Relaxed structures: VPt3

Films of VPt3 with (100) faces were cut to different thicknesses. Each has the bulk's composition, and bare surfaces. The in-plane lattice was held at the bulk's, and all atoms relaxed.

The (100) surface of VPt3 (I4/mmm), 3.8 Å film, spin-polarized, relaxed in PBEsol (Quantum ESPRESSO):
8
Lattice="7.8017 0 0 0 3.8372 0 0 0 14.9199" pbc="T T F"
Pt 0 1.919 6.316
Pt 2.159 0 6.521
Pt 5.642 0 6.521
V 3.901 1.919 7.036
V 0 0 7.884
Pt 1.741 1.919 8.399
Pt 6.06 1.919 8.399
Pt 3.901 0 8.604

The (100) surface of VPt3 (I4/mmm), 5.8 Å film, spin-polarized, relaxed in PBEsol (Quantum ESPRESSO):
12
Lattice="7.8017 0 0 0 3.8372 0 0 0 16.8399" pbc="T T F"
Pt 0 1.919 6.517
Pt 1.954 0 6.569
Pt 5.848 0 6.569
V 3.901 1.919 6.61
V 0 0 8.42
Pt 3.901 0 8.42
Pt 1.959 1.919 8.42
Pt 5.842 1.919 8.42
V 3.901 1.919 10.23
Pt 1.954 0 10.271
Pt 5.848 0 10.271
Pt 0 1.919 10.323

The (100) surface of VPt3 (I4/mmm), 7.7 Å film, spin-polarized, relaxed in PBEsol (Quantum ESPRESSO):
16
Lattice="7.8017 0 0 0 3.8372 0 0 0 18.7598" pbc="T T F"
Pt 2.038 0 6.534
Pt 5.764 0 6.534
Pt 0 1.919 6.49
V 3.901 1.919 6.694
V 0 0 8.197
Pt 3.901 0 8.443
Pt 1.956 1.919 8.431
Pt 5.845 1.919 8.431
Pt 1.945 0 10.329
Pt 5.857 0 10.329
Pt 0 1.919 10.317
V 3.901 1.919 10.563
V 0 0 12.066
Pt 1.863 1.919 12.226
Pt 5.939 1.919 12.226
Pt 3.901 0 12.27
